Crystal record: TaNi6Sb (P4/mmm)

TaNi6Sb was derived from VNi6Sb (P4/mmm) by replacing V by Ta.

Our DFT code relaxed the cell in r2SCAN, with our DFT code's soft PAW datasets, plane waves to 500 eV, Gaussian smearing of 0.1 eV. A copy was also relaxed with the hybrid HSE06 (our DFT code), PBEsol (our DFT code) and the machine-learned potential MACE-MPA-0.

Computing times, on virtual CPUs of a shared AMD EPYC server
Method | k-points | One run
r2SCAN (our DFT code) | 11×11×5 | 46 s on 1 CPU
r2SCAN (VASP) | 11×11×5 | not given
PBEsol (our DFT code) | 11×11×5 | 33 s on 1 CPU
r2SCAN (our DFT code, second run) | 11×11×5 | 24 s on 1 CPU
HSE06 (our DFT code) | 9×9×4 | 33 s on 6 CPUs
HSE03 (our DFT code) | 9×9×4 | 33 s on 6 CPUs
MACE-MPA-0 | n/a | under 1 s on 1 CPU
PBEsol+DMFT (w2dynamics) | 14×14×6 | not given
One run is the wall time to compute the 8-atom cell from scratch, at fixed geometry with those k-points, plus any analysis of its bands, orbitals and charges, which differs between methods. DMFT's k-points and times are for primitive cells, which can have fewer atoms, and one run covers its bands and all the iterations of its loop.

The properties listed below are for a state with no moment on Ni. HSE06 tends to make a metal's bands too wide and its moments too large, so a GGA is often nearer to measurement. The density of states is a broadened average over interpolated bands, and can be 20% or more from the value at the Fermi level itself. A review of the runs doubts the density of states, as the average over energy may be far from the value at the Fermi level itself, and can even change the other way.

Property | r2SCAN | HSE06 | PBEsol | MACE-MPA-0
Formation energy (eV/atom) | −0.203 | −0.217 | −0.269 | −0.232
Volume per atom (Å³) | 12.33 | 12.26 | 12.21 | 12.71
Bulk modulus (GPa) | n/a | n/a | n/a | 179
Density of states at E_F (states/eV per atom) | 0.72 | 0.57 | 0.74 | n/a
Highest phonon at Γ (cm⁻¹) | n/a | n/a | 257 | 236

It has no band gap in r2SCAN, and the states at the Fermi level are mainly Ni d. It has none in HSE06 or HSE03 either. Dynamical mean-field theory (PBEsol+DMFT in w2dynamics; U = 8.5 eV and J = 0.93 eV on Ni d; a static U of 2 eV on Sb p) describes the paramagnet at 600 K. Such results depend on U and J, and some true Mott insulators stay metals. The paramagnet is a Fermi liquid. It has a mass enhancement of 1.4 and no large unscreened d moment.

At 0 K, PBEsol finds no imaginary vibration at the zone centre.

data_TaNi6Sb
_symmetry_space_group_name_H-M 'P4/mmm'
_symmetry_Int_Tables_number 123
_cell_length_a 3.665
_cell_length_b 3.665
_cell_length_c 7.342
_cell_angle_alpha 90
_cell_angle_beta 90
_cell_angle_gamma 90
loop_
_atom_site_label
_atom_site_fract_x
_atom_site_fract_y
_atom_site_fract_z
Ta1 0 0 0
Ni1 0.5 0.5 0
Ni2 0.5 0.5 0.5
Ni3 0 0.5 0.2405
Sb1 0 0 0.5